Relaxed structures: MgGeO3

Films of MgGeO3 with (001) faces were cut to different thicknesses. Each has the bulk's composition, and bare surfaces. The in-plane lattice was held at the bulk's, and all atoms relaxed.

MgGeO3 (C2/c), relaxed in PBEsol (GPAW):
{"group": "C2/c", "cell": {"a": 9.642, "b": 8.97, "c": 5.193, "beta": 100.71}, "sites": [["Ge", "8f", 0.1998, 0.4049, 0.7898], ["Mg", "4e", 0, 0.0922, 0.75], ["Mg", "4e", 0, 0.2701, 0.25], ["O", "8f", 0.1144, 0.0904, 0.1303], ["O", "8f", 0.1173, 0.2546, 0.616], ["O", "8f", 0.1377, 0.429, 0.099]]}

The (001) surface of MgGeO3 (C2/c), 5.1 Å film, relaxed in PBEsol (GPAW):
20
Lattice="6.5843 -0.0005 0 -0.4749 6.5671 0 0 0 17.0776" pbc="T T F"
O 5.171 4.386 6.36
O 0.768 6.527 6.81
O 3.415 1.991 7.15
Mg 5.416 6.136 7.207
Mg 1.404 1.988 7.291
Ge 4.853 3.053 7.365
O 6.029 1.698 7.68
O 1.146 3.962 7.944
O 3.5 6.132 7.981
Ge 1.75 5.763 8.051
Ge 3.652 1.461 9.027
O 1.902 1.092 9.096
O 4.257 3.262 9.134
O 5.958 5.526 9.398
Ge 0.549 4.171 9.713
Mg 3.998 5.236 9.787
Mg -0.014 1.089 9.871
O 1.988 5.233 9.928
O 4.635 0.697 10.268
O 0.232 2.838 10.717

The (001) surface of MgGeO3 (C2/c), 7.6 Å film, relaxed in PBEsol (GPAW):
30
Lattice="6.5843 -0.0005 0 -0.4749 6.5671 0 0 0 19.6187" pbc="T T F"
O 1.164 0.077 6.595
O 5.419 4.168 6.582
O 3.206 2.078 6.654
Mg 1.326 2.153 7.18
Mg 5.405 6.027 7.195
Ge 4.647 2.805 7.305
Ge 1.841 6.012 7.695
O 5.984 1.631 7.756
O 3.532 5.945 7.935
O 1.356 4.234 8.145
O 1.927 1.075 9.036
O 4.03 3.223 9.064
O 5.866 5.63 9.227
Ge 0.485 4.446 9.722
Mg -0.052 1.007 9.809
Mg 3.88 5.234 9.809
Ge 3.34 1.79 9.897
O 4.607 0.676 10.392
O -0.127 2.986 10.582
O 1.864 5.239 10.554
O 3.065 2.643 11.474
O 4.615 4.938 11.684
O 0.611 0.505 11.863
Ge 4.803 3.256 11.924
Ge 1.403 5.823 12.313
Mg 5.036 0.245 12.424
Mg 0.992 2.464 12.439
O 3.182 0.125 13.036
O 5.517 2.152 13.024
O 0.782 4.334 12.965

The (001) surface of MgGeO3 (C2/c), 10.2 Å film, relaxed in PBEsol (GPAW):
40
Lattice="6.5843 -0.0005 0 -0.4749 6.5671 0 0 0 22.1598" pbc="T T F"
O 5.43 4.069 6.546
O 1.236 0.304 6.6
O 3.232 1.969 6.737
Mg 1.065 2.439 7.081
Mg 5.642 5.941 7.242
Ge 2.741 0.33 7.473
Ge 4.661 2.822 7.452
O 5.938 1.616 7.807
O 3.649 5.94 7.834
O 1.41 4.12 7.979
O 2.085 1.161 9.066
O 4.038 3.293 9.131
O 5.96 5.642 9.236
Ge 0.637 4.403 9.505
Mg -0.023 1.095 9.75
Mg 3.975 5.29 9.8
Ge 3.367 1.924 10.088
O 0.198 2.986 10.437
O 4.606 0.733 10.452
O 1.93 5.259 10.542
O 2.765 2.623 11.617
O 0.565 0.581 11.707
O 4.498 4.896 11.723
Ge 1.329 5.958 12.072
Mg 5.193 0.219 12.409
Mg 0.72 2.592 12.36
Ge 4.059 3.479 12.655
O 5.32 2.239 12.924
O 0.657 4.589 13.029
O 3.085 0.154 13.094
O 3.286 3.762 14.181
O 1.047 1.942 14.326
O 5.342 6.265 14.352
Ge 2.43 0.984 14.687
Ge 0.035 5.06 14.708
Mg 5.638 1.94 14.917
Mg 3.631 5.443 15.079
O 1.464 5.913 15.422
O 3.935 1.011 15.559
O 5.85 3.812 15.614
